Ba3CaF4Cl4 (I4mm)

Ba3CaF4Cl4 was derived from SrFCl (P4/nmm) by replacing Sr by Ca, then replacing 75% of the Ca by Ba in an ordered pattern.

How was it computed?
Our DFT code relaxed the cell in PBE, with our DFT code's soft PAW datasets, plane waves to 420 eV, Gaussian smearing of 0.02 eV. That geometry also served for the hybrid PBE0@PBE (GPAW). A copy was also relaxed with the machine-learned potential PET-MAD-S 1.6.

Computing times, on virtual CPUs of a shared Intel Xeon (Granite Rapids) server
Method | k-points | One run
PBE (our DFT code) | 5×5×5 | 32 s on 1 CPU
PBE0@PBE (GPAW) | 3×3×3 | not given
PET-MAD-S 1.6 | n/a | under 1 s on 1 CPU
One run is the wall time to compute the 12-atom cell from scratch, at fixed geometry with those k-points, plus any analysis of its bands, orbitals and charges, which differs between methods.

Where are the atoms?
The crystal is tetragonal (I4mm). Its primitive cell in extended XYZ format, in Å:
12
Lattice="-4.3309 4.3309 0 -4.3309 -4.3309 0 4.3309 0 7.3018" pbc="T T T"
F -2.165 -2.045 0.067
F -2.165 2.045 0.067
F -0.121 0 0.067
F -4.21 0 0.067
Cl 2.165 0 4.738
Cl -2.165 0 4.766
Cl -4.331 -2.165 2.573
Cl -4.331 2.165 2.573
Ba 0 2.165 5.789
Ba 0 -2.165 5.789
Ba -6.496 0 1.565
Ca -2.165 0 1.147

Ca has 4 F at 2.31 Å.

What does the calculation predict?
Property | Method and value
Band gap (eV) | PBE gives 5.38, PBE0@PBE gives 7.60
Formation energy (eV/atom) | PBE gives −3.250, PET-MAD-S 1.6 gives −3.608
Volume per atom (Å³) | PBE gives 22.83, PET-MAD-S 1.6 gives 22.19
Harmonic-mean electron mass (m_e) | PBE gives 0.631
Harmonic-mean hole mass (m_e) | PBE gives 1.94
Long-wavelength refractive index | PBE gives 1.71

In PBE the gap is direct in this ordered cell; the valence edge is mainly Cl p; the conduction edge is mainly Ba d.

What is known of its stability?
At 0 K, PBE finds a vibration that is very soft or unstable. Its PBE energy of mixing from CaFCl and BaFCl in the P4/nmm structure is +21 meV/atom.